Relaxed structures: ScBi2FeO6

In ScBi2FeO6, one Fe atom in 4 was replaced by Ti or Ni. All runs used one cell of 40 atoms, in which the atoms and the lattice relaxed.

Ni substituting for Fe in ScBi2FeO6 (R3), 1 in 4, spin-polarized, relaxed in PBE (VASP):
{"group": "R3", "cell": {"a": 11.387, "c": 14.316}, "sites": [["Bi", "3a", 0, 0, 0.0002], ["Bi", "3a", 0, 0, 0.5015], ["Bi", "9b", 0.0015, 0.501, 0.5027], ["Bi", "9b", 0.1658, 0.336, 0.3344], ["Fe", "9b", 0.1657, 0.8319, 0.0559], ["Ni", "3a", 0, 0, 0.7122], ["O", "9b", 0.0057, 0.7166, 0.4526], ["O", "9b", 0.0083, 0.2154, 0.4495], ["O", "9b", 0.0121, 0.7973, 0.9535], ["O", "9b", 0.0126, 0.2992, 0.9512], ["O", "9b", 0.0395, 0.1599, 0.1161], ["O", "9b", 0.0401, 0.8873, 0.6218], ["O", "9b", 0.1718, 0.0478, 0.783], ["O", "9b", 0.1794, 0.1316, 0.2856], ["Sc", "3a", 0, 0, 0.2211], ["Sc", "9b", 0.167, 0.8325, 0.5539]]}
